K2MnV2O7 (P-421m)

The starting structure is Materials Project mp-18251.

Method
VASP relaxed the atoms and the lattice in PBE+U, with PBE PAW potentials (O, K_sv, V_pv, Mn_pv), a 520 eV cutoff, Gaussian smearing of 0.05 eV, U = 3.25 eV on V d, U = 3.9 eV on Mn d and 3×3×4 k-points along the computed cell's own vectors. r2SCAN was run once at that geometry, with no U, from the same starting spins. The spins are collinear and spin–orbit coupling is left out, so no moment has an orbital part. An atom's moment is the part within a sphere round it, so the atoms' moments needn't add up to the cell's. In a test, such moments on V to Ni lay typically 0.2 to 0.4 μB from measured ordered moments. In a test, a search of spin orders like the one below ended with antiparallel spins for three in four known antiferromagnets, and with parallel ones for seven in eight ferromagnets.

Computing times, on virtual CPUs of a shared Intel Xeon server
Method | k-points | Work | Runs | Total CPU time
PBE+U (VASP) | 3×3×4 | 1 cell of 24 atoms, relaxed | 3 | 79 min
r2SCAN (VASP) | 3×3×4 | 1 cell of 24 atoms, fixed geometry | 1 | 65 min
A total includes any relaxation, mostly from another method's geometry, and further runs for band edges, spin states, other properties or references, whose cells and meshes can differ.

The PBE+U formation energy is against the pure elements, each relaxed by the same method but with no U on V or Mn. It includes the fitted corrections of Wang et al. (2021) that the Materials Project uses: −0.687 eV for each O, −1.700 eV for each V and −1.668 eV for each Mn. In a test on known compounds, such values lay typically 0.05 eV per atom from measured enthalpies, and over 0.18 in one case of ten. It doesn't show whether the crystal is stable against other compounds.

Structure
The crystal is tetragonal (P-421m). Its 24-atom cell in POSCAR format:
K2MnV2O7
1.0
8.7562 0 0
0 8.7562 0
0 0 5.6808
O K V Mn
14 4 4 2
Direct
0 0.5 0.8382
0.5 0 0.1618
0.3553 0.8553 0.7613
0.8553 0.6447 0.2387
0.1447 0.3553 0.2387
0.6447 0.1447 0.7613
0.412 0.6844 0.1772
0.588 0.3156 0.1772
0.3156 0.412 0.8228
0.6844 0.588 0.8228
0.8156 0.088 0.1772
0.088 0.1844 0.8228
0.912 0.8156 0.8228
0.1844 0.912 0.1772
0.6627 0.8373 0.5099
0.1627 0.6627 0.4901
0.8373 0.3373 0.4901
0.3373 0.1627 0.5099
0.1401 0.3599 0.9426
0.3599 0.8599 0.0574
0.6401 0.1401 0.0574
0.8599 0.6401 0.9426
0.5 0.5 0
0 0 0

Spin moments in μB, in the same order of atoms:
PBE+U: 0.00 0.00 0.01 0.01 0.01 0.01 0.00 0.00 0.00 0.00 0.00 0.00 0.00 0.00 0.00 0.00 0.00 0.00 0.10 0.10 0.10 0.10 4.55 4.55
r2SCAN: 0.00 0.00 0.02 0.02 0.02 0.02 0.01 0.01 0.01 0.01 0.01 0.01 0.01 0.01 0.00 0.00 0.00 0.00 0.11 0.11 0.11 0.11 4.43 4.43

Results
Net spin moment of the 24-atom cell: PBE+U gives 10.00 μB, r2SCAN gives 9.99 μB
Formation energy: PBE+U gives −2.397 eV/atom
Volume: PBE+U gives 18.15 Å³ per atom

In PBE+U the state given has parallel spins, and a gap at the computed k-points. Its spins started with sizes of 3 μB on V and 5 μB on Mn. The crystal was first relaxed from a start with parallel spins, and one other pattern of signs was then tried at that geometry. The first state is the one given. The other had antiparallel spins that cancel, and lay within 1 meV per atom of Mn of it, above or below. So small a difference leaves the true order open. The relaxation kept the symmetry of the atoms and their starting spins. Any distortions of under 0.02 Å were then averaged out.

Experiment
The measured lattice constant a is 8.6091 Å (Ben Yahia et al., 2007), while PBE+U gives 8.756 Å. The measured lattice constant c is 5.5375 Å (Ben Yahia et al., 2007), while PBE+U gives 5.681 Å.